Relaxed structures: MgSn2O3

In MgSn2O3, one Mg atom in 4 was replaced by Ga, Sb or Au. All runs used one cell of 24 atoms, in which the atoms and the lattice relaxed.

Ga substituting for Mg in MgSn2O3 (P21/m), 1 in 4, spin-polarized, relaxed in PBE (VASP):
24
Lattice="-3.8774 -6.4287 -0.0588 -3.8774 6.4287 0.0588 3.8774 -0.7073 -8.9997" pbc="T T T"
O -1.024 -3.187 -8.311
O -0.914 3.241 -8.252
Mg 0.969 -3.557 -8.009
Ga 0.969 2.59 -7.691
Sn -0.99 -1.123 -7.504
Sn -0.949 5.305 -7.445
O -2.908 -2.033 -6.776
O 0.969 -1.978 -6.801
O -4.836 -0.911 -5.26
O -0.98 -0.911 -5.26
Sn -2.908 -1.828 -4.571
Sn 0.969 -1.799 -4.605
Sn -4.843 1.224 -4.494
Sn -0.973 1.224 -4.494
O 0.969 0.34 -3.863
O -2.908 0.277 -3.83
O -4.831 1.346 -2.272
O -0.985 1.346 -2.272
Sn -2.908 -5.99 -1.652
Sn -2.908 0.395 -1.6
Mg -4.863 -3.64 -0.946
Mg -4.83 2.789 -0.887
O -2.908 -4.002 -0.643
O -2.908 2.393 -0.556

Sb substituting for Mg in MgSn2O3 (P21/m), 1 in 4, relaxed in PBE (VASP):
24
Lattice="-3.8223 -6.3316 -0.1184 -3.8223 6.3316 0.1184 3.8223 -0.7753 -9.1305" pbc="T T T"
O -1.053 -3.292 -8.416
O -0.858 3.04 -8.297
Mg 0.956 -3.722 -8.074
Sn -0.976 -1.148 -7.587
Sb 0.956 2.21 -7.618
Sn -0.935 5.183 -7.469
O 0.956 -2.064 -6.926
O -2.867 -2.18 -6.847
O -4.757 -0.934 -5.365
O -0.976 -0.934 -5.365
Sn -0.941 -5.122 -4.673
Sn 0.956 -1.856 -4.679
Sn -2.867 -1.87 -4.594
Sn -0.971 1.21 -4.555
O -2.867 0.231 -3.864
O 0.956 0.29 -3.894
O -4.742 1.389 -2.327
O -0.991 1.389 -2.327
Sn -2.867 -5.863 -1.744
Sn -2.867 0.384 -1.645
Mg -4.783 -3.441 -1.112
Mg -4.772 2.89 -0.994
O -2.867 -3.837 -0.759
O -2.867 2.414 -0.554

Au substituting for Mg in MgSn2O3 (P21/m), 1 in 4, spin-polarized, relaxed in PBE (VASP):
24
Lattice="-4.1032 -6.4233 0.0519 -4.1032 6.4233 -0.0519 4.1032 -0.5474 -8.8243" pbc="T T T"
O -0.905 -2.932 -8.168
O -1.147 3.491 -8.22
Au 1.026 3.143 -7.952
Mg 1.026 -3.298 -7.871
Sn -0.968 -0.886 -7.289
Sn 3.019 -0.886 -7.289
O 1.026 -1.713 -6.636
O -3.077 -1.592 -6.645
O -5.135 -0.895 -5.06
O -1.02 -0.895 -5.06
Sn -3.077 -1.732 -4.477
Sn 1.026 -1.72 -4.458
Sn -5.135 1.23 -4.348
Sn -1.02 1.23 -4.348
O -3.077 0.371 -3.788
O 1.026 0.41 -3.805
O -5.132 1.153 -2.175
O -1.023 1.153 -2.175
Sn -3.077 0.315 -1.59
Sn -7.181 0.345 -1.549
Mg -5.116 -3.789 -0.794
O -3.077 2.37 -0.786
Mg -5.142 2.634 -0.846
O -3.077 -4.076 -0.564
